Relaxed structures: ScIn3O6

In ScIn3O6, one In atom in 12 (site 2 of 3) was replaced by Cd or Hg. All runs used one cell of 40 atoms, in which the atoms and the lattice relaxed.

Cd substituting for In (site 2 of 3) in ScIn3O6 (R3), 1 in 12, spin-polarized, relaxed in PBEsol (VASP):
{"group": "R3", "cell": {"a": 10.946, "c": 14.528}, "sites": [["Cd", "3a", 0, 0, 0.8589], ["In", "3a", 0, 0, 0.1418], ["In", "3a", 0, 0, 0.6447], ["In", "9b", 0.1666, 0.8331, 0.4747], ["In", "9b", 0.1668, 0.8332, 0.1899], ["In", "9b", 0.1671, 0.3347, 0.976], ["O", "9b", 0.0013, 0.3542, 0.2513], ["O", "9b", 0.0033, 0.856, 0.2523], ["O", "9b", 0.0036, 0.1561, 0.7461], ["O", "9b", 0.0059, 0.6534, 0.7507], ["O", "9b", 0.0131, 0.185, 0.083], ["O", "9b", 0.0193, 0.8318, 0.5852], ["O", "9b", 0.1614, 0.6887, 0.5853], ["O", "9b", 0.1728, 0.4873, 0.0836], ["Sc", "3a", 0, 0, 0.3555], ["Sc", "9b", 0.1666, 0.8321, 0.6884]]}

Hg substituting for In (site 2 of 3) in ScIn3O6 (R3), 1 in 12, spin-polarized, relaxed in PBEsol (VASP):
{"group": "R3", "cell": {"a": 10.963, "c": 14.53}, "sites": [["Hg", "3a", 0, 0, 0.861], ["In", "3a", 0, 0, 0.1415], ["In", "3a", 0, 0, 0.6443], ["In", "9b", 0.0014, 0.5012, 0.1414], ["In", "9b", 0.1667, 0.8332, 0.1901], ["In", "9b", 0.1668, 0.3358, 0.9764], ["O", "9b", 0.0013, 0.3546, 0.2512], ["O", "9b", 0.0021, 0.1565, 0.7455], ["O", "9b", 0.0034, 0.8562, 0.2521], ["O", "9b", 0.0058, 0.6529, 0.7506], ["O", "9b", 0.0128, 0.1849, 0.0827], ["O", "9b", 0.0191, 0.8318, 0.5853], ["O", "9b", 0.158, 0.6879, 0.5851], ["O", "9b", 0.1734, 0.4877, 0.0836], ["Sc", "3a", 0, 0, 0.3552], ["Sc", "9b", 0.1661, 0.8321, 0.6886]]}
